Relaxed structures: MgTe

In MgTe, a fraction x of the Mg atoms was replaced by Zn. Every composition used one cell of 8 atoms with 4 of these sites, and the atoms and the lattice relaxed.

Mg3ZnTe4 (P-43m), relaxed in PBE (VASP):
{"group": "P-43m", "cell": {"a": 6.428}, "sites": [["Mg", "3c", 0, 0.5, 0.5], ["Te", "4e", 0.2428, 0.2428, 0.7572], ["Zn", "1a", 0, 0, 0]]}

MgZnTe2 (P-4m2), relaxed in PBE (VASP):
{"group": "P-4m2", "cell": {"a": 4.472, "c": 6.394}, "sites": [["Mg", "1c", 0.5, 0.5, 0.5], ["Te", "2g", 0, 0.5, 0.2361], ["Zn", "1a", 0, 0, 0]]}

MgZn3Te4 (P-43m), relaxed in PBE (VASP):
{"group": "P-43m", "cell": {"a": 6.265}, "sites": [["Mg", "1b", 0.5, 0.5, 0.5], ["Te", "4e", 0.2434, 0.2434, 0.2434], ["Zn", "3d", 0, 0, 0.5]]}
